Relaxed structures: K2PbSnF6

In K2PbSnF6, every F atom was replaced by H or Cl. Each began in the structure of K2PbSnF6, and the atoms and the lattice relaxed within its symmetry.

K2PbSnH6 (P4/mmm), unstable to distortion according to a learned potential, relaxed in PBEsol (Quantum ESPRESSO):
{"group": "P4/mmm", "cell": {"a": 4.387, "c": 8.686}, "sites": [["H", "2e", 0, 0.5, 0.5], ["H", "2f", 0, 0.5, 0], ["H", "2g", 0, 0, 0.2408], ["K", "2h", 0.5, 0.5, 0.242], ["Pb", "1b", 0, 0, 0.5], ["Sn", "1a", 0, 0, 0]]}

K2PbSnCl6 (P4/mmm), unstable to distortion according to a learned potential, relaxed in r2SCAN (VASP):
{"group": "P4/mmm", "cell": {"a": 5.584, "c": 11.184}, "sites": [["Cl", "2e", 0, 0.5, 0.5], ["Cl", "2f", 0, 0.5, 0], ["Cl", "2g", 0, 0, 0.2462], ["K", "2h", 0.5, 0.5, 0.2422], ["Pb", "1b", 0, 0, 0.5], ["Sn", "1a", 0, 0, 0]]}

K2PbSnCl6 (P4/mmm), unstable to distortion according to a learned potential, relaxed in PBEsol (Quantum ESPRESSO):
{"group": "P4/mmm", "cell": {"a": 5.532, "c": 11.088}, "sites": [["Cl", "2e", 0, 0.5, 0.5], ["Cl", "2f", 0, 0.5, 0], ["Cl", "2g", 0, 0, 0.2466], ["K", "2h", 0.5, 0.5, 0.2451], ["Pb", "1b", 0, 0, 0.5], ["Sn", "1a", 0, 0, 0]]}
